Relaxed structures: W3Ge2Si4

Biaxial strain was applied to W3Ge2Si4 in the (001) plane. Positive strain is tensile. Indices refer to the conventional cell of the ordered crystal (Cm). On the tetragonal axes of the simpler crystal in which Si and Ge aren't told apart, (001) is of the type {101}. The atoms and the rest of the lattice relaxed, so that the only stress is the imposed one.

W3Ge2Si4 (Cm), relaxed in r2SCAN (VASP):
{"group": "Cm", "cell": {"a": 8.567, "b": 3.249, "c": 9.76, "beta": 112.3}, "sites": [["Ge", "2a", 0.1653, 0.5, 0.2213], ["Ge", "2a", 0.1663, 0.5, 0.5565], ["Si", "2a", 0.1636, 0.5, 0.8872], ["Si", "2a", 0.3349, 0, 0.1075], ["Si", "2a", 0.3367, 0, 0.7827], ["Si", "2a", 0.3388, 0, 0.4465], ["W", "2a", 0.0001, 0, 0.67], ["W", "2a", 0.497, 0.5, 0.9964], ["W", "2a", 0.4972, 0.5, 0.332]]}

W3Ge2Si4 (Cm), relaxed in PBE (VASP):
{"group": "Cm", "cell": {"a": 8.646, "b": 3.267, "c": 9.81, "beta": 112.2}, "sites": [["Ge", "2a", 0.1657, 0.5, 0.2214], ["Ge", "2a", 0.1668, 0.5, 0.5566], ["Si", "2a", 0.164, 0.5, 0.8873], ["Si", "2a", 0.3347, 0, 0.1072], ["Si", "2a", 0.3363, 0, 0.7827], ["Si", "2a", 0.3389, 0, 0.4466], ["W", "2a", 0.0001, 0, 0.6703], ["W", "2a", 0.4967, 0.5, 0.9961], ["W", "2a", 0.4968, 0.5, 0.3318]]}

W3Ge2Si4 (Cm), +0.75% biaxial strain in the (001) plane, relaxed in r2SCAN (VASP):
{"group": "Cm", "cell": {"a": 8.631, "b": 3.274, "c": 9.739, "beta": 112.49}, "sites": [["Ge", "2a", 0.1652, 0.5, 0.2214], ["Ge", "2a", 0.1662, 0.5, 0.5565], ["Si", "2a", 0.1633, 0.5, 0.8871], ["Si", "2a", 0.3352, 0, 0.1076], ["Si", "2a", 0.337, 0, 0.7827], ["Si", "2a", 0.3393, 0, 0.4465], ["W", "2a", 0.0001, 0, 0.6698], ["W", "2a", 0.4968, 0.5, 0.9965], ["W", "2a", 0.497, 0.5, 0.3319]]}

W3Ge2Si4 (Cm), +0.75% biaxial strain in the (001) plane, relaxed in PBE (VASP):
{"group": "Cm", "cell": {"a": 8.711, "b": 3.292, "c": 9.788, "beta": 112.4}, "sites": [["Ge", "2a", 0.1655, 0.5, 0.2215], ["Ge", "2a", 0.1667, 0.5, 0.5566], ["Si", "2a", 0.1637, 0.5, 0.8873], ["Si", "2a", 0.3349, 0, 0.1073], ["Si", "2a", 0.3366, 0, 0.7827], ["Si", "2a", 0.3394, 0, 0.4466], ["W", "2a", 0.0001, 0, 0.6701], ["W", "2a", 0.4965, 0.5, 0.9961], ["W", "2a", 0.4966, 0.5, 0.3317]]}

W3Ge2Si4 (Cm), +1.5% biaxial strain in the (001) plane, relaxed in r2SCAN (VASP):
{"group": "Cm", "cell": {"a": 8.695, "b": 3.298, "c": 9.72, "beta": 112.69}, "sites": [["Ge", "2a", 0.165, 0.5, 0.2215], ["Ge", "2a", 0.1661, 0.5, 0.5565], ["Si", "2a", 0.163, 0.5, 0.8871], ["Si", "2a", 0.3355, 0, 0.1077], ["Si", "2a", 0.3373, 0, 0.7827], ["Si", "2a", 0.3397, 0, 0.4466], ["W", "2a", 0.0001, 0, 0.6697], ["W", "2a", 0.4966, 0.5, 0.9965], ["W", "2a", 0.4967, 0.5, 0.3318]]}

W3Ge2Si4 (Cm), +1.5% biaxial strain in the (001) plane, relaxed in PBE (VASP):
{"group": "Cm", "cell": {"a": 8.776, "b": 3.316, "c": 9.767, "beta": 112.58}, "sites": [["Ge", "2a", 0.1654, 0.5, 0.2216], ["Ge", "2a", 0.1667, 0.5, 0.5566], ["Si", "2a", 0.1634, 0.5, 0.8873], ["Si", "2a", 0.3351, 0, 0.1074], ["Si", "2a", 0.3369, 0, 0.7828], ["Si", "2a", 0.3399, 0, 0.4467], ["W", "2a", 0.0001, 0, 0.6699], ["W", "2a", 0.4962, 0.5, 0.9961], ["W", "2a", 0.4963, 0.5, 0.3316]]}

W3Ge2Si4 (Cm), +2.25% biaxial strain in the (001) plane, relaxed in r2SCAN (VASP):
{"group": "Cm", "cell": {"a": 8.76, "b": 3.323, "c": 9.703, "beta": 112.88}, "sites": [["Ge", "2a", 0.1647, 0.5, 0.2216], ["Ge", "2a", 0.166, 0.5, 0.5564], ["Si", "2a", 0.1627, 0.5, 0.8871], ["Si", "2a", 0.3358, 0, 0.1078], ["Si", "2a", 0.3377, 0, 0.7828], ["Si", "2a", 0.3403, 0, 0.4467], ["W", "2a", 0, 0, 0.6695], ["W", "2a", 0.4964, 0.5, 0.9964], ["W", "2a", 0.4965, 0.5, 0.3317]]}

W3Ge2Si4 (Cm), +2.25% biaxial strain in the (001) plane, relaxed in PBE (VASP):
{"group": "Cm", "cell": {"a": 8.84, "b": 3.341, "c": 9.744, "beta": 112.77}, "sites": [["Ge", "2a", 0.1652, 0.5, 0.2217], ["Ge", "2a", 0.1666, 0.5, 0.5566], ["Si", "2a", 0.1631, 0.5, 0.8873], ["Si", "2a", 0.3354, 0, 0.1075], ["Si", "2a", 0.3373, 0, 0.7828], ["Si", "2a", 0.3404, 0, 0.4468], ["W", "2a", 0.0001, 0, 0.6698], ["W", "2a", 0.4959, 0.5, 0.3315], ["W", "2a", 0.4959, 0.5, 0.9961]]}

W3Ge2Si4 (Cm), +2.25% biaxial strain in the (001) plane, other dimensions held, relaxed in r2SCAN (VASP):
{"group": "Cm", "cell": {"a": 8.76, "b": 3.323, "c": 9.792, "beta": 112.75}, "sites": [["Ge", "2a", 0.1645, 0.5, 0.2214], ["Ge", "2a", 0.1658, 0.5, 0.5564], ["Si", "2a", 0.1625, 0.5, 0.8869], ["Si", "2a", 0.336, 0, 0.1078], ["Si", "2a", 0.3379, 0, 0.783], ["Si", "2a", 0.3404, 0, 0.4468], ["W", "2a", 0, 0, 0.6697], ["W", "2a", 0.4964, 0.5, 0.9963], ["W", "2a", 0.4965, 0.5, 0.3317]]}

W3Ge2Si4 (Cm), +2.25% biaxial strain in the (001) plane, other dimensions held, relaxed in PBE (VASP):
{"group": "Cm", "cell": {"a": 8.84, "b": 3.341, "c": 9.842, "beta": 112.65}, "sites": [["Ge", "2a", 0.165, 0.5, 0.2215], ["Ge", "2a", 0.1664, 0.5, 0.5565], ["Si", "2a", 0.1629, 0.5, 0.8871], ["Si", "2a", 0.3356, 0, 0.1075], ["Si", "2a", 0.3375, 0, 0.783], ["Si", "2a", 0.3406, 0, 0.4469], ["W", "2a", 0, 0, 0.67], ["W", "2a", 0.496, 0.5, 0.996], ["W", "2a", 0.496, 0.5, 0.3315]]}
